Relaxed structures: ZrNb2TaSi8

Biaxial strain was applied to ZrNb2TaSi8 in the (001) plane. Positive strain is tensile. Indices refer to the conventional cell of the ordered crystal (C222). The atoms and the rest of the lattice relaxed, so that the only stress is the imposed one.

ZrNb2TaSi8 (C222), +1.2% biaxial strain in the (001) plane, relaxed in r2SCAN (VASP):
{"group": "C222", "cell": {"a": 4.92, "b": 8.825, "c": 8.449}, "sites": [["Nb", "4k", 0.25, 0.25, 0.2525], ["Si", "4i", 0, 0, 0.155], ["Si", "4j", 0, 0.5, 0.3505], ["Si", "4k", 0.25, 0.25, 0.5968], ["Si", "4k", 0.25, 0.25, 0.9014], ["Ta", "2d", 0, 0, 0.5], ["Zr", "2b", 0, 0.5, 0]]}

ZrNb2TaSi8 (C222), +1.2% biaxial strain in the (001) plane, relaxed in PBE (VASP):
{"group": "C222", "cell": {"a": 4.94, "b": 8.875, "c": 8.45}, "sites": [["Nb", "4k", 0.25, 0.25, 0.2523], ["Si", "4i", 0, 0, 0.156], ["Si", "4j", 0, 0.5, 0.3493], ["Si", "4k", 0.25, 0.25, 0.5958], ["Si", "4k", 0.25, 0.25, 0.903], ["Ta", "2d", 0, 0, 0.5], ["Zr", "2b", 0, 0.5, 0]]}

ZrNb2TaSi8 (C222), +2.4% biaxial strain in the (001) plane, relaxed in r2SCAN (VASP):
{"group": "C222", "cell": {"a": 4.979, "b": 8.93, "c": 8.4}, "sites": [["Nb", "4k", 0.25, 0.25, 0.2525], ["Si", "4i", 0, 0, 0.1553], ["Si", "4j", 0, 0.5, 0.3505], ["Si", "4k", 0.25, 0.25, 0.596], ["Si", "4k", 0.25, 0.25, 0.9022], ["Ta", "2d", 0, 0, 0.5], ["Zr", "2b", 0, 0.5, 0]]}

ZrNb2TaSi8 (C222), +2.4% biaxial strain in the (001) plane, relaxed in PBE (VASP):
{"group": "C222", "cell": {"a": 4.998, "b": 8.981, "c": 8.4}, "sites": [["Nb", "4k", 0.25, 0.25, 0.2523], ["Si", "4i", 0, 0, 0.1565], ["Si", "4j", 0, 0.5, 0.3493], ["Si", "4k", 0.25, 0.25, 0.5948], ["Si", "4k", 0.25, 0.25, 0.9036], ["Ta", "2d", 0, 0, 0.5], ["Zr", "2b", 0, 0.5, 0]]}

ZrNb2TaSi8 (C222), +3.6% biaxial strain in the (001) plane, relaxed in r2SCAN (VASP):
{"group": "C222", "cell": {"a": 5.037, "b": 9.034, "c": 8.354}, "sites": [["Nb", "4k", 0.25, 0.25, 0.2525], ["Si", "4i", 0, 0, 0.1559], ["Si", "4j", 0, 0.5, 0.3505], ["Si", "4k", 0.25, 0.25, 0.595], ["Si", "4k", 0.25, 0.25, 0.9028], ["Ta", "2d", 0, 0, 0.5], ["Zr", "2b", 0, 0.5, 0]]}

ZrNb2TaSi8 (C222), +3.6% biaxial strain in the (001) plane, relaxed in PBE (VASP):
{"group": "C222", "cell": {"a": 5.057, "b": 9.086, "c": 8.354}, "sites": [["Nb", "4k", 0.25, 0.25, 0.2523], ["Si", "4i", 0, 0, 0.1571], ["Si", "4j", 0, 0.5, 0.3493], ["Si", "4k", 0.25, 0.25, 0.5939], ["Si", "4k", 0.25, 0.25, 0.9043], ["Ta", "2d", 0, 0, 0.5], ["Zr", "2b", 0, 0.5, 0]]}

ZrNb2TaSi8 (C222), +3.6% biaxial strain in the (001) plane, other dimensions held, relaxed in r2SCAN (VASP):
{"group": "C222", "cell": {"a": 5.037, "b": 9.034, "c": 8.5}, "sites": [["Nb", "4k", 0.25, 0.25, 0.2528], ["Si", "4i", 0, 0, 0.1547], ["Si", "4j", 0, 0.5, 0.3516], ["Si", "4k", 0.25, 0.25, 0.5964], ["Si", "4k", 0.25, 0.25, 0.901], ["Ta", "2d", 0, 0, 0.5], ["Zr", "2b", 0, 0.5, 0]]}

ZrNb2TaSi8 (C222), +3.6% biaxial strain in the (001) plane, other dimensions held, relaxed in PBE (VASP):
{"group": "C222", "cell": {"a": 5.057, "b": 9.086, "c": 8.502}, "sites": [["Nb", "4k", 0.25, 0.25, 0.2525], ["Si", "4i", 0, 0, 0.1562], ["Si", "4j", 0, 0.5, 0.3502], ["Si", "4k", 0.25, 0.25, 0.595], ["Si", "4k", 0.25, 0.25, 0.9028], ["Ta", "2d", 0, 0, 0.5], ["Zr", "2b", 0, 0.5, 0]]}
